Relaxed structures: CaH2O2

Biaxial strain was applied to a sheet of CaH2O2 in its plane. Positive strain is tensile. Only the atoms relaxed in the strained cells.

A sheet of CaH2O2, relaxed in revPBE+D3(BJ) (GPAW):
5
Lattice="-1.8142 -3.1423 0 3.6285 0 0 0 0 17.2431" pbc="T T F"
H 1.814 -1.047 6.506
O 1.814 -1.047 7.473
Ca 0 0 8.622
O 0 -2.095 9.77
H 0 -2.095 10.737

A sheet of CaH2O2, +0.75% biaxial strain in its plane, relaxed in PBE (VASP):
5
Lattice="-1.8287 -3.1673 0 3.6573 0 0 0 0 17.2431" pbc="T T F"
H 1.829 -1.056 6.522
O 1.829 -1.056 7.492
Ca 0 0 8.622
O 0 -2.112 9.751
H 0 -2.112 10.721

A sheet of CaH2O2, +0.75% biaxial strain in its plane, relaxed in revPBE+D3(BJ) (GPAW):
5
Lattice="-1.8278 -3.1659 0 3.6557 0 0 0 0 17.2431" pbc="T T F"
H 1.828 -1.055 6.515
O 1.828 -1.055 7.483
Ca 0 0 8.622
O 0 -2.111 9.76
H 0 -2.111 10.728

A sheet of CaH2O2, +1.5% biaxial strain in its plane, relaxed in revPBE+D3(BJ) (GPAW):
5
Lattice="-1.8415 -3.1895 0 3.6829 0 0 0 0 17.2431" pbc="T T F"
H 1.841 -1.063 6.524
O 1.841 -1.063 7.492
Ca 0 0 8.622
O 0 -2.126 9.751
H 0 -2.126 10.719

A sheet of CaH2O2, +3% biaxial strain in its plane, relaxed in revPBE+D3(BJ) (GPAW):
5
Lattice="-1.8687 -3.2366 0 3.7373 0 0 0 0 17.2431" pbc="T T F"
H 1.869 -1.079 6.542
O 1.869 -1.079 7.51
Ca 0 0 8.622
O 0 -2.158 9.733
H 0 -2.158 10.702
